Relaxed structures: MgZn2HgSe4

In MgZn2HgSe4, one Se atom in 16 (next to 2 Hg and 2 Zn) was replaced by S or Cl. All runs used one cell of 32 atoms, in which the atoms and the lattice relaxed.

S substituting for Se (next to 2 Hg and 2 Zn) in MgZn2HgSe4 (Pmm2), 1 in 16, relaxed in PBE (GPAW):
{"group": "Fmm2", "cell": {"a": 16.574, "b": 16.666, "c": 11.952}, "sites": [["Hg", "8c", 0, 0.1222, 0.7478], ["Hg", "8c", 0, 0.1255, 0.2511], ["Mg", "16e", 0.2493, 0.1246, 0.2486], ["S", "4a", 0, 0, 0.61], ["Se", "4a", 0, 0, 0.1093], ["Se", "8b", 0.25, 0.25, 0.121], ["Se", "8c", 0, 0.2491, 0.6094], ["Se", "8d", 0.2482, 0, 0.6205], ["Se", "16e", 0.1291, 0.124, 0.3866], ["Se", "16e", 0.1292, 0.1247, 0.884], ["Zn", "8d", 0.1214, 0, 0.5045], ["Zn", "8d", 0.1281, 0, 0.9997], ["Zn", "16e", 0.1271, 0.25, 0.499]]}

Cl substituting for Se (next to 2 Hg and 2 Zn) in MgZn2HgSe4 (Pmm2), 1 in 16, relaxed in PBE (GPAW):
{"group": "Fmm2", "cell": {"a": 16.694, "b": 16.729, "c": 12.123}, "sites": [["Cl", "4a", 0, 0, 0.5925], ["Hg", "8c", 0, 0.1259, 0.2472], ["Hg", "8c", 0, 0.1402, 0.7665], ["Mg", "16e", 0.2496, 0.1247, 0.2486], ["Se", "4a", 0, 0, 0.1084], ["Se", "8b", 0.25, 0.25, 0.1231], ["Se", "8c", 0, 0.2476, 0.6056], ["Se", "8d", 0.2472, 0, 0.6215], ["Se", "16e", 0.129, 0.1253, 0.3836], ["Se", "16e", 0.1323, 0.1245, 0.8877], ["Zn", "8d", 0.1283, 0, 0.0027], ["Zn", "8d", 0.1302, 0, 0.4922], ["Zn", "16e", 0.1293, 0.2489, 0.5004]]}
